Relaxed structures: Ag3AuS2

In Ag3AuS2, every S atom was replaced by Se or Te. Each began in the structure of Ag3AuS2, and the atoms and the lattice relaxed within its symmetry.

Ag3AuS2 (R32), relaxed in r2SCAN:
{"group": "R32", "cell": {"a": 7.599, "c": 8.552}, "sites": [["Ag", "9d", 0, 0.6076, 0], ["Au", "3a", 0, 0, 0], ["S", "6c", 0, 0, 0.2686]]}

Ag3AuS2 (R32), relaxed in r2SCAN+D4:
{"group": "R32", "cell": {"a": 7.567, "c": 8.478}, "sites": [["Ag", "9d", 0, 0.61, 0], ["Au", "3a", 0, 0, 0], ["S", "6c", 0, 0, 0.2706]]}

Ag3AuSe2 (R32), relaxed in r2SCAN:
{"group": "R32", "cell": {"a": 7.846, "c": 8.68}, "sites": [["Ag", "9d", 0, 0.6367, 0], ["Au", "3a", 0, 0, 0], ["Se", "6c", 0, 0, 0.2788]]}

Ag3AuSe2 (R32), relaxed in PBEsol:
{"group": "R32", "cell": {"a": 7.76, "c": 8.504}, "sites": [["Ag", "9d", 0, 0.6384, 0], ["Au", "3a", 0, 0, 0], ["Se", "6c", 0, 0, 0.2834]]}

Ag3AuSe2 (R32), relaxed in r2SCAN+D4:
{"group": "R32", "cell": {"a": 7.815, "c": 8.607}, "sites": [["Ag", "9d", 0, 0.6379, 0], ["Au", "3a", 0, 0, 0], ["Se", "6c", 0, 0, 0.2808]]}

Ag3AuTe2 (R32), relaxed in PBEsol:
{"group": "R32", "cell": {"a": 8.076, "c": 8.849}, "sites": [["Ag", "9d", 0, 0.6581, 0], ["Au", "3a", 0, 0, 0], ["Te", "6c", 0, 0, 0.2904]]}

Ag3AuTe2 (R32), relaxed in r2SCAN+D4:
{"group": "R32", "cell": {"a": 8.133, "c": 8.988}, "sites": [["Ag", "9d", 0, 0.6574, 0], ["Au", "3a", 0, 0, 0], ["Te", "6c", 0, 0, 0.2869]]}

Ag3AuSe2 (R32), held on the lattice of Ag3AuS2, relaxed in r2SCAN:
{"group": "R32", "cell": {"a": 7.6, "c": 8.553}, "sites": [["Ag", "9d", 0, 0.6408, 0], ["Au", "3a", 0, 0, 0], ["Se", "6c", 0, 0, 0.281]]}

Ag3AuSe2 (R32), held on the lattice of Ag3AuS2, relaxed in PBEsol:
{"group": "R32", "cell": {"a": 7.5, "c": 8.405}, "sites": [["Ag", "9d", 0, 0.6417, 0], ["Au", "3a", 0, 0, 0], ["Se", "6c", 0, 0, 0.2848]]}

Ag3AuSe2 (R32), held on the lattice of Ag3AuS2, relaxed in r2SCAN+D4:
{"group": "R32", "cell": {"a": 7.565, "c": 8.48}, "sites": [["Ag", "9d", 0, 0.6415, 0], ["Au", "3a", 0, 0, 0], ["Se", "6c", 0, 0, 0.283]]}
